Ag3Cr3Se2STe3 (Cm)

This crystal was built from AgCrSeTe (R3m; itself made from AgCrSe2 by substitution) by replacing 33.3% of the Se by S in an ordered pattern.

We optimised the atoms and lattice with plane-wave LDA in Quantum ESPRESSO, keeping the symmetry. We then ran the hybrid HSEsol (VASP) on the result. For comparison we relaxed it with the machine-learned potential PET-OMat-S.

Computing times, on virtual CPUs of a shared server
Method | k-points | One run
LDA (Quantum ESPRESSO) | 4×4×4 | 3.7 min on 16 CPUs
rSCAN (VASP) | 4×4×4 | not given
HSEsol (VASP) | 3×3×2 | not given
PET-OMat-S | n/a | under 1 s on 1 CPU
One run is the wall time to compute the 12-atom cell from scratch, at fixed geometry with those k-points, plus any analysis of its bands, orbitals and charges, which differs between methods.

The HSEsol k-mesh misses a band edge, which was reached by a step of 0.17 eV along the LDA bands. Spin-orbit coupling is left out of the properties listed below, though the crystal holds Te. The formation energy's elemental references include the S8 molecule. The spins were started parallel, and another order may lie lower.

The crystal is monoclinic (Cm). Its primitive cell in extended XYZ format, in Å:
12
Lattice="0.0052 6.4265 0.0017 5.5732 3.2177 0.0034 -1.8609 -1.0744 -7.0164" pbc="T T T"
Cr 3.715 6.427 -0.194
Cr 0.007 6.427 -0.149
Cr 1.861 3.216 -0.149
S 1.851 5.351 -1.199
Se 3.719 2.156 -1.559
Se 0.013 2.14 -1.561
Ag 0.358 6.23 -3.031
Ag 1.866 3.619 -3.031
Ag 3.358 6.221 -3.032
Te 0.017 6.425 -5.65
Te 1.865 3.226 -5.65
Te 3.685 6.41 -5.652

At 0 K, PET-OMat-S finds no imaginary vibration in a supercell of 48 atoms. Its LDA energy of mixing from AgCrSeTe and AgCrSTe in the R3m structure is −11 meV/atom.

Method | Band gap (eV) | Formation energy (eV/atom) | Spin moment per atom (μB) | Volume per atom (Å³)
LDA | 0.00 | −0.109 | 0.75 | 20.93
HSEsol | 0.22 | n/a | 0.75 | n/a
PET-OMat-S | n/a | −0.252 | n/a | 23.09

It has no band gap in LDA.